Relaxed structures: KCrO2

In KCrO2, every Cr atom was replaced by V, Y or In. Each began in the structure of KCrO2, and the atoms and the lattice relaxed within its symmetry.

KCrO2 (C2/m), spin-polarized, relaxed in PBEsol (VASP):
{"group": "C2/m", "cell": {"a": 5.209, "b": 3.05, "c": 6.163, "beta": 106.75}, "sites": [["Cr", "2d", 0, 0.5, 0.5], ["K", "2a", 0, 0, 0], ["O", "4i", 0.2228, 0, 0.6715]]}

KVO2 (C2/m), spin-polarized, relaxed in PBEsol (VASP):
{"group": "C2/m", "cell": {"a": 5.269, "b": 2.98, "c": 6.252, "beta": 106.34}, "sites": [["K", "2a", 0, 0, 0], ["O", "4i", 0.2227, 0, 0.6774], ["V", "2d", 0, 0.5, 0.5]]}

KVO2 (C2/m), held on the lattice of KCrO2, spin-polarized, relaxed in PBEsol (VASP):
{"group": "C2/m", "cell": {"a": 5.209, "b": 3.05, "c": 6.163, "beta": 106.75}, "sites": [["K", "2a", 0, 0, 0], ["O", "4i", 0.2235, 0, 0.6774], ["V", "2d", 0, 0.5, 0.5]]}
